Relaxed structures: Nb3Ru5Co4

In Nb3Ru5Co4, every Co atom was replaced by Ni, Cu or Ir. Each began in the structure of Nb3Ru5Co4, and the atoms and the lattice relaxed within its symmetry.

Nb3Ru5Co4 (Pmmm), relaxed in PBEsol (our DFT code):
{"group": "Pmmm", "cell": {"a": 3.733, "b": 3.761, "c": 11.212}, "sites": [["Co", "1d", 0.5, 0, 0.5], ["Co", "1f", 0.5, 0.5, 0], ["Co", "2t", 0.5, 0.5, 0.3392], ["Nb", "1a", 0, 0, 0], ["Nb", "2q", 0, 0, 0.3389], ["Ru", "1g", 0, 0.5, 0.5], ["Ru", "2r", 0, 0.5, 0.1694], ["Ru", "2s", 0.5, 0, 0.1695]]}

Nb3Ru5Co4 (Pmmm), relaxed in optB86b-vdW (VASP):
{"group": "Pmmm", "cell": {"a": 3.754, "b": 3.785, "c": 11.32}, "sites": [["Co", "1d", 0.5, 0, 0.5], ["Co", "1f", 0.5, 0.5, 0], ["Co", "2t", 0.5, 0.5, 0.3392], ["Nb", "1a", 0, 0, 0], ["Nb", "2q", 0, 0, 0.339], ["Ru", "1g", 0, 0.5, 0.5], ["Ru", "2r", 0, 0.5, 0.1694], ["Ru", "2s", 0.5, 0, 0.1695]]}

Nb3Ru5Co4 (Pmmm), relaxed in MS1 (VASP):
{"group": "Pmmm", "cell": {"a": 3.758, "b": 3.767, "c": 11.22}, "sites": [["Co", "1d", 0.5, 0, 0.5], ["Co", "1f", 0.5, 0.5, 0], ["Co", "2t", 0.5, 0.5, 0.3395], ["Nb", "1a", 0, 0, 0], ["Nb", "2q", 0, 0, 0.3386], ["Ru", "1g", 0, 0.5, 0.5], ["Ru", "2r", 0, 0.5, 0.1696], ["Ru", "2s", 0.5, 0, 0.1697]]}

Nb3Ru5Co4 (Pmmm), relaxed in r2SCAN+rVV10 (our DFT code):
{"group": "Pmmm", "cell": {"a": 3.746, "b": 3.768, "c": 11.227}, "sites": [["Co", "1d", 0.5, 0, 0.5], ["Co", "1f", 0.5, 0.5, 0], ["Co", "2t", 0.5, 0.5, 0.3396], ["Nb", "1a", 0, 0, 0], ["Nb", "2q", 0, 0, 0.3389], ["Ru", "1g", 0, 0.5, 0.5], ["Ru", "2r", 0, 0.5, 0.1695], ["Ru", "2s", 0.5, 0, 0.1696]]}

Nb3Ru5Co4 (Pmmm), relaxed in HSE06 (our DFT code):
{"group": "Pmmm", "cell": {"a": 3.749, "b": 3.75, "c": 11.175}, "sites": [["Co", "1f", 0.5, 0.5, 0], ["Co", "1g", 0, 0.5, 0.5], ["Co", "2t", 0.5, 0.5, 0.3387], ["Nb", "1a", 0, 0, 0], ["Nb", "2q", 0, 0, 0.3385], ["Ru", "1d", 0.5, 0, 0.5], ["Ru", "2r", 0, 0.5, 0.1699], ["Ru", "2s", 0.5, 0, 0.1693]]}

Nb3Ru5Ni4 (Pmmm), relaxed in PBEsol (our DFT code):
{"group": "Pmmm", "cell": {"a": 3.777, "b": 3.802, "c": 11.063}, "sites": [["Nb", "1a", 0, 0, 0], ["Nb", "2q", 0, 0, 0.3365], ["Ni", "1f", 0.5, 0.5, 0], ["Ni", "1g", 0, 0.5, 0.5], ["Ni", "2t", 0.5, 0.5, 0.3368], ["Ru", "1d", 0.5, 0, 0.5], ["Ru", "2r", 0, 0.5, 0.1689], ["Ru", "2s", 0.5, 0, 0.1701]]}

Nb3Ru5Ni4 (Pmmm), relaxed in r2SCAN+rVV10 (our DFT code):
{"group": "Pmmm", "cell": {"a": 3.789, "b": 3.819, "c": 11.051}, "sites": [["Nb", "1a", 0, 0, 0], ["Nb", "2q", 0, 0, 0.3363], ["Ni", "1f", 0.5, 0.5, 0], ["Ni", "1g", 0, 0.5, 0.5], ["Ni", "2t", 0.5, 0.5, 0.3374], ["Ru", "1d", 0.5, 0, 0.5], ["Ru", "2r", 0, 0.5, 0.169], ["Ru", "2s", 0.5, 0, 0.1702]]}

Nb3Ru5Ni4 (Pmmm), relaxed in HSE06 (our DFT code):
{"group": "Pmmm", "cell": {"a": 3.788, "b": 3.824, "c": 10.975}, "sites": [["Nb", "1a", 0, 0, 0], ["Nb", "2q", 0, 0, 0.3354], ["Ni", "1f", 0.5, 0.5, 0], ["Ni", "1g", 0, 0.5, 0.5], ["Ni", "2t", 0.5, 0.5, 0.3369], ["Ru", "1d", 0.5, 0, 0.5], ["Ru", "2r", 0, 0.5, 0.1686], ["Ru", "2s", 0.5, 0, 0.1702]]}

Nb3Ru5Cu4 (Pmmm), relaxed in PBEsol (our DFT code):
{"group": "Pmmm", "cell": {"a": 3.846, "b": 3.948, "c": 10.78}, "sites": [["Cu", "1f", 0.5, 0.5, 0], ["Cu", "1g", 0, 0.5, 0.5], ["Cu", "2t", 0.5, 0.5, 0.3352], ["Nb", "1a", 0, 0, 0], ["Nb", "2q", 0, 0, 0.3312], ["Ru", "1d", 0.5, 0, 0.5], ["Ru", "2r", 0, 0.5, 0.1686], ["Ru", "2s", 0.5, 0, 0.1697]]}

Nb3Ru5Cu4 (Pmmm), relaxed in r2SCAN+rVV10 (our DFT code):
{"group": "Pmmm", "cell": {"a": 3.867, "b": 3.969, "c": 10.738}, "sites": [["Cu", "1f", 0.5, 0.5, 0], ["Cu", "1g", 0, 0.5, 0.5], ["Cu", "2t", 0.5, 0.5, 0.3355], ["Nb", "1a", 0, 0, 0], ["Nb", "2q", 0, 0, 0.331], ["Ru", "1d", 0.5, 0, 0.5], ["Ru", "2r", 0, 0.5, 0.1685], ["Ru", "2s", 0.5, 0, 0.1699]]}

Nb3Ru5Cu4 (Pmmm), relaxed in HSE06 (our DFT code):
{"group": "Pmmm", "cell": {"a": 3.888, "b": 4.003, "c": 10.612}, "sites": [["Cu", "1f", 0.5, 0.5, 0], ["Cu", "1g", 0, 0.5, 0.5], ["Cu", "2t", 0.5, 0.5, 0.3346], ["Nb", "1a", 0, 0, 0], ["Nb", "2q", 0, 0, 0.329], ["Ru", "1d", 0.5, 0, 0.5], ["Ru", "2r", 0, 0.5, 0.1674], ["Ru", "2s", 0.5, 0, 0.1698]]}

Nb3Ru5Ir4 (Pmmm), relaxed in PBEsol (our DFT code):
{"group": "Pmmm", "cell": {"a": 3.866, "b": 3.87, "c": 11.564}, "sites": [["Ir", "1f", 0.5, 0.5, 0], ["Ir", "1g", 0, 0.5, 0.5], ["Ir", "2t", 0.5, 0.5, 0.3331], ["Nb", "1a", 0, 0, 0], ["Nb", "2q", 0, 0, 0.3317], ["Ru", "1d", 0.5, 0, 0.5], ["Ru", "2r", 0, 0.5, 0.1666], ["Ru", "2s", 0.5, 0, 0.1666]]}

Nb3Ru5Ir4 (Pmmm), relaxed in optB86b-vdW (VASP):
{"group": "Pmmm", "cell": {"a": 3.895, "b": 3.898, "c": 11.653}, "sites": [["Ir", "1f", 0.5, 0.5, 0], ["Ir", "1g", 0, 0.5, 0.5], ["Ir", "2t", 0.5, 0.5, 0.333], ["Nb", "1a", 0, 0, 0], ["Nb", "2q", 0, 0, 0.3316], ["Ru", "1d", 0.5, 0, 0.5], ["Ru", "2r", 0, 0.5, 0.1666], ["Ru", "2s", 0.5, 0, 0.1665]]}

Nb3Ru5Ir4 (Pmmm), relaxed in MS1 (VASP):
{"group": "Pmmm", "cell": {"a": 3.866, "b": 3.877, "c": 11.56}, "sites": [["Ir", "1f", 0.5, 0.5, 0], ["Ir", "1g", 0, 0.5, 0.5], ["Ir", "2t", 0.5, 0.5, 0.3338], ["Nb", "1a", 0, 0, 0], ["Nb", "2q", 0, 0, 0.3322], ["Ru", "1d", 0.5, 0, 0.5], ["Ru", "2r", 0, 0.5, 0.1668], ["Ru", "2s", 0.5, 0, 0.1667]]}

Nb3Ru5Ir4 (Pmmm), relaxed in r2SCAN+rVV10 (our DFT code):
{"group": "Pmmm", "cell": {"a": 3.874, "b": 3.877, "c": 11.602}, "sites": [["Ir", "1f", 0.5, 0.5, 0], ["Ir", "1g", 0, 0.5, 0.5], ["Ir", "2t", 0.5, 0.5, 0.3334], ["Nb", "1a", 0, 0, 0], ["Nb", "2q", 0, 0, 0.3318], ["Ru", "1d", 0.5, 0, 0.5], ["Ru", "2r", 0, 0.5, "1/6"], ["Ru", "2s", 0.5, 0, 0.1667]]}

Nb3Ru5Ir4 (Pmmm), relaxed in HSE06 (our DFT code):
{"group": "Pmmm", "cell": {"a": 3.856, "b": 3.864, "c": 11.597}, "sites": [["Ir", "1f", 0.5, 0.5, 0], ["Ir", "1g", 0, 0.5, 0.5], ["Ir", "2t", 0.5, 0.5, 0.3339], ["Nb", "1a", 0, 0, 0], ["Nb", "2q", 0, 0, 0.332], ["Ru", "1d", 0.5, 0, 0.5], ["Ru", "2r", 0, 0.5, 0.1668], ["Ru", "2s", 0.5, 0, 0.1668]]}

Nb3Ru5Ir4 (Pmmm), held on the lattice of Nb3Ru5Co4, relaxed in r2SCAN (our DFT code):
{"group": "Pmmm", "cell": {"a": 3.757, "b": 3.778, "c": 11.255}, "sites": [["Ir", "1d", 0.5, 0, 0.5], ["Ir", "1f", 0.5, 0.5, 0], ["Ir", "2t", 0.5, 0.5, 0.3331], ["Nb", "1a", 0, 0, 0], ["Nb", "2q", 0, 0, 0.3313], ["Ru", "1g", 0, 0.5, 0.5], ["Ru", "2r", 0, 0.5, 0.1665], ["Ru", "2s", 0.5, 0, 0.1665]]}

Nb3Ru5Ir4 (Pmmm), held on the lattice of Nb3Ru5Co4, relaxed in PBEsol (our DFT code):
{"group": "Pmmm", "cell": {"a": 3.733, "b": 3.761, "c": 11.211}, "sites": [["Ir", "1d", 0.5, 0, 0.5], ["Ir", "1f", 0.5, 0.5, 0], ["Ir", "2t", 0.5, 0.5, 0.3329], ["Nb", "1a", 0, 0, 0], ["Nb", "2q", 0, 0, 0.3312], ["Ru", "1g", 0, 0.5, 0.5], ["Ru", "2r", 0, 0.5, 0.1664], ["Ru", "2s", 0.5, 0, 0.1664]]}

Nb3Ru5Ir4 (Pmmm), held on the lattice of Nb3Ru5Co4, relaxed in r2SCAN+rVV10 (our DFT code):
{"group": "Pmmm", "cell": {"a": 3.746, "b": 3.768, "c": 11.226}, "sites": [["Ir", "1d", 0.5, 0, 0.5], ["Ir", "1f", 0.5, 0.5, 0], ["Ir", "2t", 0.5, 0.5, 0.3331], ["Nb", "1a", 0, 0, 0], ["Nb", "2q", 0, 0, 0.3313], ["Ru", "1g", 0, 0.5, 0.5], ["Ru", "2r", 0, 0.5, 0.1665], ["Ru", "2s", 0.5, 0, 0.1664]]}

Nb3Ru5Ir4 (Pmmm), held on the lattice of Nb3Ru5Co4, relaxed in HSE06 (our DFT code):
{"group": "Pmmm", "cell": {"a": 3.749, "b": 3.749, "c": 11.175}, "sites": [["Ir", "1f", 0.5, 0.5, 0], ["Ir", "1g", 0, 0.5, 0.5], ["Ir", "2t", 0.5, 0.5, 0.3334], ["Nb", "1a", 0, 0, 0], ["Nb", "2q", 0, 0, 0.3314], ["Ru", "1d", 0.5, 0, 0.5], ["Ru", "2r", 0, 0.5, 0.1665], ["Ru", "2s", 0.5, 0, 0.1665]]}
